Relaxed structures from a DFT study of P on Si's site in SiO2 (P3221)

They can include metastable forms and reference structures, such as a clean host or a free molecule. Learned potentials proposed many of the starting structures, and made any amorphous part.

A periodic cell (O48PSi23, charge +1), relaxed in r2SCAN:
72
Lattice="-4.9196 -8.521 0 -9.8392 0 0 0 0 -10.8317" pbc="T T T"
Si -1.154 -1.966 -10.82
O -12.024 -6.059 -10.155
O -7.094 -6.03 -10.208
O -4.594 -1.764 -10.209
O -9.535 -1.699 -10.155
O -9.544 -6.797 -9.663
O -4.631 -6.781 -9.67
O -7.046 -2.464 -9.647
O -2.131 -2.487 -9.643
Si -10.976 -6.481 -9.021
Si -6.1 -6.542 -9.046
Si -3.606 -2.265 -9.031
Si -8.511 -2.242 -9.046
O -6.618 -7.923 -8.393
O -4.134 -3.661 -8.414
O -11.508 -7.889 -8.298
O -9.036 -3.564 -8.313
O -10.902 -5.384 -7.852
O -6.03 -5.419 -7.881
O -8.382 -1.053 -7.867
O -3.578 -1.156 -7.849
Si -5.067 -4.292 -7.262
Si -9.988 -4.229 -7.181
P -7.48 -0.001 -7.223
Si -2.641 0.001 -7.222
O -13.297 -7.465 -6.579
O -8.497 -7.362 -6.595
O -10.952 -3.101 -6.562
O -5.982 -3.136 -6.591
O -4.117 -4.957 -6.127
O -6.594 -0.634 -6.143
O -9.058 -4.86 -6.026
O -1.701 -0.598 -6.048
Si -13.429 -6.28 -5.397
Si -8.524 -6.256 -5.412
Si -6.058 -2.041 -5.422
Si -1.182 -1.979 -5.397
O -11.964 -6.062 -4.795
O -7.05 -6.034 -4.801
O -9.552 -1.743 -4.773
O -4.626 -1.724 -4.779
O -4.613 -6.825 -4.289
O -7.104 -2.465 -4.288
O -9.511 -6.759 -4.233
O -2.175 -2.491 -4.235
Si -6.071 -6.554 -3.623
Si -10.97 -6.525 -3.592
Si -8.556 -2.256 -3.606
Si -3.634 -2.249 -3.598
O -11.51 -7.914 -2.978
O -6.61 -7.929 -2.983
O -9.054 -3.65 -2.969
O -4.173 -3.642 -2.997
O -5.983 -5.438 -2.46
O -10.945 -5.388 -2.445
O -8.464 -1.15 -2.435
O -3.577 -1.147 -2.425
Si -7.549 -8.52 -1.805
Si -5.08 -4.271 -1.811
Si -10 -4.248 -1.799
Si -7.528 0.001 -1.805
O -13.382 -7.367 -1.18
O -8.495 -7.368 -1.189
O -10.904 -3.08 -1.154
O -6.026 -3.131 -1.167
O -9.097 -4.876 -0.611
O -4.137 -4.87 -0.64
O -6.597 -0.609 -0.63
O -1.695 -0.591 -0.626
Si -8.553 -6.269 -0.012
Si -3.637 -6.264 -0.005
Si -6.053 -1.997 -0.018

A periodic cell (O48PSi23, charge -1), relaxed in r2SCAN:
72
Lattice="-4.9196 -8.521 0 -9.8392 0 0 0 0 -10.8317" pbc="T T T"
Si -8.651 -6.267 -10.824
Si -6.049 -2.052 -10.821
Si -13.465 -6.305 -10.75
O -9.514 -2.055 -10.483
O -7.222 -5.925 -10.166
O -4.598 -1.793 -10.165
O -12.056 -6.168 -10.002
O -9.588 -6.892 -9.67
O -4.767 -6.63 -9.682
O -7.081 -2.518 -9.676
O -2.141 -2.525 -9.667
Si -8.566 -2.072 -9.165
Si -6.198 -6.412 -9.01
Si -3.595 -2.285 -8.997
Si -10.979 -6.621 -8.883
O -8.64 -0.558 -8.623
O -6.666 -7.817 -8.374
O -4.121 -3.66 -8.345
O -9.056 -3.296 -8.211
O -11.374 -7.963 -8.103
O -10.768 -5.343 -7.911
O -6.149 -5.269 -7.866
O -3.505 -1.157 -7.846
Si -7.523 -8.511 -7.199
Si -9.938 -4.167 -7.189
Si -5.104 -4.233 -7.183
P -7.543 -0.321 -7.223
O -13.369 -7.602 -6.632
O -8.445 -7.373 -6.535
O -10.997 -3.176 -6.469
O -5.893 -3.018 -6.492
O -4.199 -5.072 -6.135
O -8.984 -4.835 -6.057
O -1.637 -0.62 -6.059
O -6.341 -0.339 -5.734
Si -13.458 -6.447 -5.51
Si -8.506 -6.23 -5.4
Si -10.959 -1.99 -5.373
Si -5.984 -1.85 -5.339
O -12.016 -6.114 -4.868
O -9.467 -1.79 -4.801
O -7.047 -6.014 -4.737
O -4.482 -1.814 -4.722
O -4.613 -6.913 -4.308
O -9.512 -6.716 -4.237
O -7.003 -2.473 -4.203
O -2.043 -2.424 -4.123
Si -11.016 -6.554 -3.685
Si -6.028 -6.579 -3.616
Si -8.482 -2.259 -3.605
Si -3.535 -2.281 -3.533
O -6.613 -7.936 -2.963
O -11.505 -7.878 -2.915
O -4.037 -3.686 -2.935
O -9.043 -3.616 -2.913
O -11.005 -5.364 -2.587
O -8.475 -1.114 -2.462
O -5.866 -5.486 -2.434
O -3.564 -1.166 -2.36
Si -10.101 -4.256 -1.863
Si -4.966 -4.316 -1.78
Si -7.52 -0.013 -1.78
Si -2.622 0.001 -1.776
O -11.136 -3.148 -1.293
O -8.469 -7.352 -1.175
O -13.384 -7.435 -1.073
O -5.934 -3.199 -1.129
O -6.555 -0.683 -0.674
O -9.283 -4.93 -0.634
O -3.998 -4.901 -0.631
O -1.693 -0.623 -0.609
Si -1.211 -2.075 -0.082

A periodic cell (O48PSi23, atomic moments summing to 0.6 μB), relaxed in r2SCAN:
72
Lattice="-4.9196 -8.521 0 -9.8392 0 0 0 0 -10.8317" pbc="T T T"
Si -13.421 -6.268 -10.821
Si -10.972 -1.969 -10.812
Si -6.07 -1.988 -10.811
O -6.994 -6.076 -10.281
O -11.947 -6.064 -10.194
O -4.587 -1.794 -10.214
O -9.529 -1.653 -10.155
O -9.437 -6.748 -9.696
O -4.56 -6.745 -9.62
O -2.124 -2.495 -9.648
O -7.068 -2.424 -9.616
Si -10.902 -6.57 -9.06
Si -6.056 -6.535 -9.049
Si -3.599 -2.273 -9.028
Si -8.513 -2.11 -8.984
O -11.303 -8.06 -8.502
O -6.581 -7.909 -8.385
O -4.102 -3.663 -8.38
O -9.069 -3.44 -8.267
O -10.827 -5.43 -7.909
O -6.064 -5.373 -7.926
O -3.571 -1.129 -7.888
O -8.392 -0.898 -7.893
Si -7.548 -8.517 -7.235
P -12.405 -8.296 -7.238
Si -5.067 -4.302 -7.248
Si -9.996 -4.236 -7.206
O -8.456 -7.344 -6.6
O -5.959 -3.129 -6.589
O -11.028 -3.188 -6.541
O -13.576 -7.744 -6.173
O -6.544 -0.565 -6.227
O -4.161 -5.051 -6.141
O -9.04 -4.847 -6.052
O -1.75 -0.658 -6.056
Si -6.089 -1.95 -5.499
Si -8.524 -6.239 -5.423
Si -1.248 -2.041 -5.401
Si -13.499 -6.349 -5.322
O -12.002 -6.038 -4.794
O -7.065 -6.019 -4.764
O -9.637 -1.788 -4.758
O -4.666 -1.7 -4.783
O -7.137 -2.403 -4.363
O -9.533 -6.746 -4.266
O -2.251 -2.54 -4.236
O -4.608 -6.63 -4.052
Si -10.989 -6.5 -3.617
Si -3.71 -2.272 -3.607
Si -8.567 -2.234 -3.644
Si -6.126 -6.512 -3.541
O -11.515 -7.878 -2.968
O -6.634 -7.943 -2.994
O -9.016 -3.634 -2.981
O -4.29 -3.648 -2.993
O -10.908 -5.37 -2.46
O -8.473 -1.125 -2.472
O -3.602 -1.178 -2.423
O -6.138 -5.427 -2.34
Si -12.447 -8.519 -1.814
Si -5.141 -4.289 -1.77
Si -9.95 -4.241 -1.812
Si -2.647 -0.029 -1.82
O -8.488 -7.372 -1.222
O -13.389 -7.4 -1.14
O -6.058 -3.151 -1.098
O -10.856 -3.088 -1.14
O -9.004 -4.862 -0.659
O -4.125 -4.9 -0.662
O -6.573 -0.625 -0.673
O -1.713 -0.616 -0.64
Si -8.475 -6.257 -0.057

A periodic cell (O48PSi23, charge -1), relaxed in r2SCAN:
72
Lattice="-4.9196 -8.521 0 -9.8392 0 0 0 0 -10.8317" pbc="T T T"
Si -13.364 -6.165 -10.779
Si -8.496 -6.213 -10.818
Si -6.144 -2.076 -10.762
Si -10.925 -1.947 -10.759
O -7.034 -5.97 -10.179
O -4.653 -1.851 -10.191
O -11.962 -5.852 -10.058
O -9.509 -1.682 -10.026
O -9.533 -6.74 -9.707
O -4.58 -6.692 -9.67
O -2.154 -2.44 -9.654
O -7.11 -2.514 -9.542
Si -6.038 -6.479 -9.017
O -9.277 -4.11 -8.968
Si -8.635 -2.598 -8.972
Si -3.616 -2.248 -9.02
Si -10.905 -6.367 -8.919
O -6.574 -7.869 -8.397
O -11.411 -7.803 -8.341
O -4.07 -3.639 -8.344
O -3.598 -1.071 -7.914
O -5.97 -5.37 -7.842
O -10.813 -5.398 -7.661
P -12.504 -8.52 -7.436
O -8.896 -2.487 -7.377
Si -7.546 -8.483 -7.252
Si -9.815 -4.052 -7.312
Si -5.026 -4.237 -7.185
O -13.273 -7.313 -6.674
O -8.444 -7.319 -6.602
O -5.917 -3.057 -6.561
O -11.042 -3.245 -6.489
O -8.848 -4.751 -6.154
O -6.631 -0.518 -6.205
O -1.726 -0.643 -6.109
O -4.13 -4.884 -6.011
Si -8.476 -6.147 -5.482
Si -6.121 -1.88 -5.485
Si -13.4 -6.276 -5.434
Si -1.233 -2.033 -5.441
O -7.01 -6.018 -4.797
O -11.993 -6.034 -4.713
O -9.675 -1.679 -4.712
O -4.709 -1.582 -4.742
O -4.583 -6.854 -4.312
O -9.483 -6.613 -4.291
O -7.149 -2.354 -4.339
O -2.272 -2.448 -4.258
Si -6.026 -6.565 -3.646
Si -10.925 -6.463 -3.595
Si -3.707 -2.164 -3.607
Si -8.582 -2.139 -3.641
O -6.581 -7.93 -2.991
O -9.025 -3.535 -2.97
O -4.279 -3.533 -2.97
O -11.364 -7.855 -2.892
O -5.919 -5.474 -2.452
O -10.897 -5.31 -2.459
O -8.451 -1.002 -2.49
O -3.561 -1.105 -2.393
Si -12.371 -8.474 -1.781
Si -7.491 -8.507 -1.785
Si -5.096 -4.261 -1.785
Si -9.926 -4.197 -1.81
O -8.396 -7.355 -1.135
O -13.225 -7.289 -1.104
O -6.116 -3.228 -1.075
O -10.818 -3.071 -1.084
O -8.934 -4.87 -0.748
O -4.077 -4.819 -0.656
O -6.615 -0.702 -0.626
O -1.606 -0.591 -0.635

A periodic cell (O108PSi53, charge +1), relaxed in r2SCAN:
162
Lattice="7.3794 -4.2605 -10.8317 0 8.521 -10.8317 7.3794 4.2605 10.8317" pbc="T T T"
O 8.842 5.314 -17.419
O 5.688 3.659 -16.881
Si 6.204 2.276 -16.236
O 7.671 2.524 -15.609
O 7.685 5.951 -15.131
Si 6.229 6.228 -14.461
Si 8.663 2.01 -14.441
Si 11.173 6.239 -14.429
O 8.167 0.616 -13.808
O 5.699 4.855 -13.81
O 10.633 4.855 -13.807
O 8.751 3.118 -13.273
O 6.328 7.346 -13.302
O 11.217 7.369 -13.28
Si 7.231 -0.001 -12.637
Si 4.764 4.252 -12.634
Si 9.692 4.259 -12.63
O 6.299 1.15 -12.003
O 3.837 5.412 -11.995
O 8.762 5.417 -12.009
O 8.163 -0.619 -11.465
O 5.7 3.645 -11.465
O 10.623 3.646 -11.462
O 3.251 7.924 -11.466
O 8.168 7.909 -11.472
O 13.077 7.925 -11.463
Si 8.662 -2.013 -10.833
Si 6.234 2.261 -10.83
Si 3.793 6.541 -10.845
Si 8.701 6.528 -10.834
Si 13.609 6.552 -10.814
O 7.697 2.495 -10.196
O 5.247 6.774 -10.199
O 10.165 6.759 -10.202
O 7.672 -2.529 -9.665
O 5.238 1.752 -9.662
O 10.158 1.753 -9.657
O 7.705 6.025 -9.663
O 2.793 6.069 -9.651
O 12.621 6.033 -9.647
Si 6.205 -2.278 -9.037
Si 3.771 1.985 -9.035
Si 8.694 1.992 -9.027
Si 1.332 6.28 -9.041
Si 6.243 6.259 -9.03
Si 11.147 6.253 -9.022
O 8.169 0.599 -8.398
O 5.707 4.873 -8.402
O 10.62 4.866 -8.392
O 8.155 9.128 -8.39
O 13.071 9.12 -8.389
O 3.25 9.137 -8.3
O 6.286 -1.163 -7.87
O 3.832 3.109 -7.87
O 8.752 3.104 -7.855
O 6.28 7.372 -7.856
O 1.461 7.468 -7.857
O 11.196 7.365 -7.849
Si 7.23 -0.021 -7.243
Si 4.781 4.244 -7.241
Si 9.682 4.259 -7.221
P 2.36 8.521 -7.222
Si 7.223 8.52 -7.221
Si 12.125 8.52 -7.22
O 6.317 1.119 -6.567
O 11.211 1.152 -6.573
O 3.841 5.408 -6.607
O 8.744 5.409 -6.586
O 13.665 5.423 -6.573
O 6.28 9.67 -6.588
O 11.196 9.677 -6.593
O 8.191 -0.696 -6.118
O 5.705 3.634 -6.066
O 3.247 7.904 -6.142
O 8.152 7.911 -6.051
O 3.239 -0.607 -6.05
O 0.788 3.66 -6.043
O 10.616 3.653 -6.048
Si 3.768 -1.994 -5.42
Si 8.711 -2.021 -5.401
Si 1.314 2.267 -5.416
Si 6.239 2.254 -5.417
Si 11.15 2.274 -5.407
Si 3.781 6.488 -5.425
Si 8.68 6.525 -5.418
O 5.241 -1.774 -4.795
O 10.173 -1.811 -4.79
O 2.779 2.505 -4.784
O 7.699 2.498 -4.782
O 12.617 2.507 -4.78
O 5.211 6.791 -4.776
O 10.138 6.761 -4.773
O 7.669 6.03 -4.254
O 2.736 6.067 -4.292
O 5.237 1.762 -4.249
O 10.157 1.763 -4.239
O 12.597 6.022 -4.237
O 5.248 10.265 -4.243
O 10.165 10.281 -4.24
Si 3.773 1.996 -3.616
Si 8.691 1.997 -3.608
Si 13.614 1.998 -3.613
Si 6.22 6.277 -3.601
Si 11.131 6.256 -3.603
Si 8.701 10.512 -3.608
O 3.245 0.612 -2.979
O 8.167 0.604 -2.985
O 13.082 0.613 -2.977
O 5.684 4.892 -2.974
O 10.607 4.868 -2.973
O 8.169 9.131 -2.969
O 3.828 3.112 -2.446
O 8.737 3.107 -2.436
O 13.678 3.11 -2.441
O 6.284 7.397 -2.438
O 11.199 7.37 -2.433
O 8.76 11.624 -2.435
Si 2.311 0 -1.813
Si 7.236 -0.013 -1.816
Si 12.145 0.007 -1.809
Si 4.759 4.26 -1.805
Si 9.671 4.26 -1.804
Si 7.235 8.533 -1.795
O 1.371 1.142 -1.171
O 6.285 1.124 -1.174
O 11.2 1.151 -1.18
O 3.829 5.408 -1.164
O 8.737 5.413 -1.174
O 6.326 9.696 -1.143
O 5.682 3.627 -0.635
O 10.605 3.651 -0.634
O 8.163 7.915 -0.625
Si 6.221 2.242 -0.01
Si 11.132 2.263 -0.007
Si 3.773 6.523 0.006
Si 8.691 6.523 -0.001
O 7.67 2.486 0.644
O 12.598 2.495 0.628
O 5.237 6.758 0.639
O 10.156 6.757 0.629
O 2.736 2.451 0.68
O 7.685 11.087 0.688
O 5.211 1.727 1.165
O 10.139 1.756 1.163
O 7.699 6.021 1.174
Si 3.781 2.031 1.813
Si 8.681 1.993 1.808
Si 6.239 6.266 1.807
O 10.62 4.866 2.439
O 5.707 4.885 2.457
O 8.192 9.216 2.51
O 3.84 3.113 2.994
O 8.745 3.111 2.974
O 6.316 7.402 2.957
Si 4.78 4.276 3.63
Si 9.683 4.26 3.61
Si 7.23 8.541 3.633
O 8.753 5.417 4.243
O 5.704 3.645 4.792
Si 6.242 2.26 5.419
O 7.705 2.492 6.051
O 7.697 6.023 6.584

A periodic cell (O108PSi53, charge -1), relaxed in r2SCAN:
162
Lattice="7.3794 -4.2605 -10.8317 0 8.521 -10.8317 7.3794 4.2605 10.8317" pbc="T T T"
O 8.891 5.463 -17.466
O 5.674 3.551 -16.924
Si 6.167 2.142 -16.285
O 7.573 2.46 -15.552
O 7.685 5.937 -15.126
Si 8.646 1.998 -14.459
Si 6.238 6.22 -14.454
Si 11.192 6.255 -14.407
O 8.207 0.608 -13.762
O 5.658 4.879 -13.776
O 10.671 4.873 -13.759
O 8.765 3.123 -13.297
O 6.324 7.351 -13.302
O 11.305 7.368 -13.243
Si 7.259 0.005 -12.605
Si 4.732 4.248 -12.608
Si 9.695 4.251 -12.626
O 6.317 1.154 -11.98
O 8.739 5.405 -12.019
O 3.776 5.36 -11.935
O 5.699 3.645 -11.458
O 8.154 7.905 -11.472
O 8.18 -0.605 -11.423
O 10.592 3.647 -11.427
O 3.171 7.846 -11.404
O 13.17 7.921 -11.434
Si 8.69 -1.996 -10.787
Si 6.229 2.266 -10.813
Si 3.688 6.463 -10.751
Si 8.67 6.514 -10.844
Si 11.165 2.297 -10.746
O 7.683 2.504 -10.158
O 10.129 6.74 -10.209
O 5.163 6.718 -10.145
O 5.219 1.756 -9.66
O 7.66 6.022 -9.684
O 12.581 6.033 -9.658
O 7.685 -2.497 -9.627
O 10.139 1.776 -9.605
O 2.723 5.952 -9.561
Si 6.225 -2.269 -8.989
Si 3.754 1.99 -9.023
Si 8.674 2.006 -8.981
Si 1.196 5.834 -9.005
Si 6.211 6.244 -9.012
Si 11.12 6.249 -9.029
O 5.746 4.847 -8.358
O 10.577 4.877 -8.38
O 8.151 9.13 -8.419
O 13.063 9.127 -8.373
O 8.141 0.623 -8.34
O 3.384 9.199 -8.258
O 3.835 3.113 -7.863
O 6.283 7.382 -7.864
O 11.15 7.388 -7.885
O 6.296 -1.165 -7.81
O 8.72 3.125 -7.815
O 0.937 5.947 -7.415
P 2.225 8.484 -7.385
Si 7.224 -0.012 -7.171
Si 4.772 4.251 -7.213
Si 9.659 4.281 -7.192
Si 7.213 8.544 -7.241
Si 12.128 8.483 -7.219
O 11.22 1.203 -6.551
O 3.868 5.429 -6.609
O 8.719 5.437 -6.571
O 11.206 9.63 -6.557
O 6.297 9.716 -6.618
O 6.278 1.116 -6.515
O 13.531 5.209 -6.519
O 0.961 3.688 -6.176
O 3.158 7.952 -6.158
O 3.257 -0.642 -6.062
O 8.145 7.946 -6.066
O 8.172 -0.631 -6.016
O 5.682 3.623 -6.033
O 10.579 3.686 -6.009
Si 1.334 2.311 -5.474
Si 3.69 6.569 -5.49
Si 3.775 -2.018 -5.41
Si 8.728 -2.015 -5.4
Si 6.215 2.257 -5.371
Si 11.145 2.313 -5.383
Si 8.632 6.556 -5.408
O 5.242 -1.784 -4.785
O 2.788 2.454 -4.765
O 7.683 2.509 -4.755
O 5.127 6.872 -4.803
O 10.147 -1.746 -4.693
O 12.575 2.545 -4.698
O 10.067 6.783 -4.721
O 12.529 5.997 -4.252
O 2.705 6.059 -4.322
O 7.577 6.074 -4.285
O 5.252 10.282 -4.264
O 5.238 1.779 -4.176
O 10.142 1.773 -4.232
O 10.156 10.295 -4.226
Si 3.758 2.003 -3.564
Si 8.684 1.993 -3.595
Si 13.631 2.032 -3.601
Si 11.097 6.247 -3.593
Si 6.122 6.344 -3.644
Si 8.682 10.543 -3.621
O 8.164 0.6 -2.975
O 13.164 0.622 -2.955
O 10.564 4.86 -2.967
O 5.596 4.958 -3.011
O 8.124 9.165 -3.006
O 3.274 0.619 -2.885
O 6.214 7.45 -2.469
O 8.737 11.659 -2.453
O 3.797 3.148 -2.416
O 8.732 3.079 -2.402
O 13.707 3.113 -2.4
O 11.19 7.352 -2.413
Si 2.299 -0.011 -1.757
Si 7.224 -0.009 -1.812
Si 12.24 0 -1.781
Si 9.667 4.237 -1.778
Si 4.752 4.298 -1.801
Si 7.224 8.531 -1.82
O 6.282 1.126 -1.159
O 11.285 1.137 -1.15
O 1.376 1.154 -1.128
O 3.864 5.422 -1.067
O 8.735 5.356 -1.119
O 6.363 9.687 -1.103
O 8.21 7.841 -0.764
O 5.761 3.654 -0.716
O 10.643 3.626 -0.642
Si 6.247 2.285 -0.026
Si 11.176 2.255 0.009
Si 8.653 6.509 0.021
Si 6.277 10.794 0.075
O 7.714 2.496 0.608
O 10.127 6.736 0.648
O 2.762 2.495 0.699
O 12.617 2.521 0.679
O 5.216 6.861 0.75
O 7.699 11.033 0.798
O 7.636 5.965 1.139
O 10.161 1.738 1.157
O 5.244 1.842 1.162
Si 8.697 1.991 1.785
O 7.923 8.59 1.842
Si 3.804 2.059 1.854
Si 6.254 6.333 1.903
O 5.689 4.902 2.44
O 10.638 4.859 2.454
O 8.767 3.096 2.96
O 3.829 3.189 3.001
O 6.364 7.309 3.16
Si 7.381 8.658 3.5
Si 9.694 4.245 3.614
Si 4.78 4.328 3.63
O 8.764 5.376 4.263
O 5.703 3.691 4.8
Si 6.236 2.296 5.399
O 7.706 2.527 6.024
O 7.686 6.117 6.53

A periodic cell (O108PSi53, atomic moments summing to 0.6 μB), relaxed in r2SCAN:
162
Lattice="7.3794 -4.2605 -10.8317 0 8.521 -10.8317 7.3794 4.2605 10.8317" pbc="T T T"
O 8.537 5.005 -16.988
O 5.629 3.638 -16.857
Si 6.155 2.26 -16.21
Si 8.623 6.401 -16.141
O 7.61 2.489 -15.571
O 7.666 6.134 -14.875
Si 8.661 2.017 -14.447
Si 11.139 6.241 -14.444
Si 6.155 6.293 -14.355
O 8.203 0.614 -13.79
O 5.635 4.889 -13.76
O 10.626 4.86 -13.787
O 8.738 3.119 -13.268
O 11.203 7.37 -13.289
O 6.166 7.414 -13.19
Si 7.256 -0.008 -12.632
Si 4.717 4.246 -12.594
Si 9.676 4.26 -12.624
O 6.313 1.134 -11.993
O 8.743 5.412 -11.993
O 3.786 5.387 -11.942
O 8.183 -0.63 -11.458
O 5.679 3.625 -11.453
O 3.246 7.911 -11.481
O 8.133 7.908 -11.466
O 13.055 7.918 -11.459
O 10.603 3.647 -11.45
Si 6.224 2.244 -10.822
Si 11.132 2.264 -10.812
Si 3.764 6.542 -10.811
Si 8.679 6.53 -10.829
Si 13.607 6.556 -10.797
O 7.68 2.481 -10.172
O 5.237 6.755 -10.197
O 10.145 6.762 -10.198
O 5.222 1.736 -9.659
O 7.693 6.019 -9.655
O 7.69 -2.504 -9.641
O 10.144 1.758 -9.638
O 12.603 6.039 -9.638
O 2.764 6.084 -9.625
Si 6.209 -2.282 -9.04
Si 3.76 1.986 -9.029
Si 8.678 1.981 -9.002
Si 6.228 6.253 -9.025
Si 11.13 6.264 -9.016
Si 1.327 6.394 -8.98
O 3.441 8.945 -8.502
O 8.168 0.591 -8.36
O 5.705 4.865 -8.393
O 10.606 4.88 -8.373
O 8.143 9.147 -8.402
O 13.072 9.122 -8.376
O 6.228 -1.135 -7.905
O 3.822 3.113 -7.87
O 6.29 7.368 -7.857
O 11.172 7.391 -7.857
O 1.446 7.6 -7.879
O 8.735 3.107 -7.845
Si 7.223 -0.065 -7.223
Si 4.768 4.251 -7.23
Si 9.672 4.255 -7.208
Si 7.217 8.527 -7.23
Si 12.114 8.53 -7.213
P 2.333 8.745 -7.232
O 11.182 1.11 -6.576
O 3.845 5.415 -6.597
O 8.739 5.401 -6.564
O 6.282 9.672 -6.589
O 11.198 9.698 -6.586
O 6.327 1.082 -6.532
O 13.598 5.397 -6.537
O 3.274 7.963 -6.216
O 8.148 -0.821 -6.137
O 5.698 3.611 -6.073
O 8.154 7.917 -6.062
O 3.225 -0.596 -6.032
O 10.604 3.621 -6.05
O 0.771 3.666 -6.041
Si 3.745 6.582 -5.486
Si 3.755 -1.984 -5.403
Si 6.228 2.239 -5.408
Si 11.128 2.234 -5.412
Si 1.301 2.278 -5.416
Si 8.653 6.53 -5.41
O 5.214 -1.754 -4.752
O 10.123 -1.822 -4.784
O 2.762 2.515 -4.775
O 7.683 2.493 -4.764
O 12.59 2.48 -4.776
O 5.18 6.84 -4.794
O 10.1 6.765 -4.742
O 7.625 6.043 -4.263
O 2.717 6.119 -4.333
O 10.134 1.73 -4.239
O 5.218 1.76 -4.242
O 12.55 6.017 -4.205
O 5.223 10.273 -4.248
O 10.139 10.281 -4.239
Si 3.757 2.001 -3.607
Si 8.672 1.964 -3.6
Si 13.603 1.994 -3.611
Si 6.168 6.304 -3.625
Si 11.091 6.253 -3.574
Si 8.676 10.514 -3.605
O 3.217 0.618 -2.979
O 8.129 0.57 -2.99
O 13.077 0.614 -2.964
O 5.625 4.918 -3.003
O 10.573 4.857 -2.959
O 8.147 9.131 -2.966
O 13.692 3.116 -2.45
O 3.825 3.109 -2.429
O 8.732 3.07 -2.421
O 6.254 7.404 -2.44
O 11.158 7.361 -2.399
O 8.738 11.627 -2.435
Si 2.295 -0.003 -1.806
Si 7.192 0.006 -1.795
Si 12.129 -0.002 -1.809
Si 9.653 4.232 -1.789
Si 4.745 4.279 -1.807
Si 7.215 8.527 -1.791
O 1.353 1.133 -1.157
O 11.174 1.139 -1.185
O 6.316 1.213 -1.192
O 3.802 5.41 -1.151
O 8.717 5.382 -1.157
O 6.321 9.691 -1.123
O 5.722 3.698 -0.656
O 10.601 3.635 -0.625
O 8.148 7.89 -0.636
Si 1.315 2.242 0.019
Si 11.133 2.245 -0.007
Si 6.27 2.32 -0.023
Si 8.675 6.507 0.002
O 7.732 2.543 0.62
O 12.612 2.455 0.597
O 10.14 6.744 0.632
O 5.22 6.763 0.645
O 2.783 2.43 0.659
O 7.675 11.107 0.694
O 5.293 1.792 1.143
O 10.159 1.749 1.185
O 7.682 6.013 1.177
Si 3.826 1.924 1.79
Si 8.693 2.008 1.807
Si 6.225 6.274 1.814
O 5.686 4.9 2.468
O 10.613 4.869 2.451
O 8.17 9.318 2.568
O 6.329 7.43 2.938
O 3.869 3.045 2.964
O 8.747 3.115 2.984
Si 4.753 4.235 3.611
Si 9.676 4.268 3.622
Si 7.217 8.575 3.641
O 8.744 5.428 4.243
O 5.695 3.646 4.786
Si 6.22 2.26 5.417
O 7.681 2.496 6.057
O 7.681 6.02 6.576

A periodic cell (O48PSi23, charge -1), relaxed in r2SCAN:
72
Lattice="-4.9196 -8.521 0 -9.8392 0 0 0 0 -10.8317" pbc="T T T"
Si -10.928 -1.932 -10.745
O -11.95 -5.715 -10.352
O -7.122 -6.057 -10.165
O -4.576 -1.827 -10.237
O -9.492 -1.642 -10.07
O -9.617 -6.854 -9.75
O -4.615 -6.629 -9.692
O -7.05 -2.534 -9.704
O -2.109 -2.451 -9.606
Si -11.098 -6.475 -9.181
Si -6.062 -6.476 -9.021
Si -3.598 -2.251 -9.02
O -12.024 -7.728 -8.863
Si -8.434 -2.177 -8.948
O -6.536 -7.868 -8.347
O -9.03 -3.56 -8.346
O -4.123 -3.615 -8.35
O -10.86 -5.436 -7.944
O -6.05 -5.329 -7.88
O -3.535 -1.1 -7.893
O -8.195 -1.127 -7.758
Si -9.977 -4.279 -7.256
P -12.018 -8.52 -7.217
Si -7.494 -8.52 -7.217
Si -5.066 -4.246 -7.192
O -13.135 -7.423 -6.662
O -8.445 -7.405 -6.553
O -10.955 -3.18 -6.585
O -5.951 -3.096 -6.494
O -4.126 -4.98 -6.107
O -9.042 -4.896 -6.084
O -1.64 -0.663 -6.074
O -7.066 -0.786 -5.574
Si -13.369 -6.354 -5.489
Si -8.52 -6.264 -5.417
Si -10.98 -2.056 -5.423
Si -6.172 -2.059 -5.254
O -7.039 -6.063 -4.814
O -9.533 -1.896 -4.75
O -11.986 -5.988 -4.736
O -4.685 -1.705 -4.686
O -4.587 -6.88 -4.361
O -2.19 -2.511 -4.282
O -9.51 -6.693 -4.213
O -7.04 -2.811 -4.09
Si -6.021 -6.596 -3.68
Si -10.981 -6.482 -3.579
Si -8.504 -2.334 -3.583
Si -3.627 -2.257 -3.607
O -6.554 -7.967 -3.006
O -4.149 -3.66 -3.017
O -11.464 -7.866 -2.924
O -9.098 -3.658 -2.888
O -5.962 -5.477 -2.516
O -8.421 -1.133 -2.492
O -10.971 -5.368 -2.402
O -3.48 -1.198 -2.392
Si -5.098 -4.281 -1.873
Si -7.497 -0.001 -1.804
Si -2.557 -0.015 -1.804
Si -10.024 -4.254 -1.727
O -8.421 -7.368 -1.217
O -6.037 -3.15 -1.213
O -13.34 -7.388 -1.119
O -10.877 -3.062 -1.066
O -4.174 -4.863 -0.704
O -6.545 -0.657 -0.684
O -9.077 -4.901 -0.596
O -1.629 -0.569 -0.598
Si -8.561 -6.305 -0.004
Si -3.578 -6.193 -0.021
Si -6.05 -2.039 -0.034
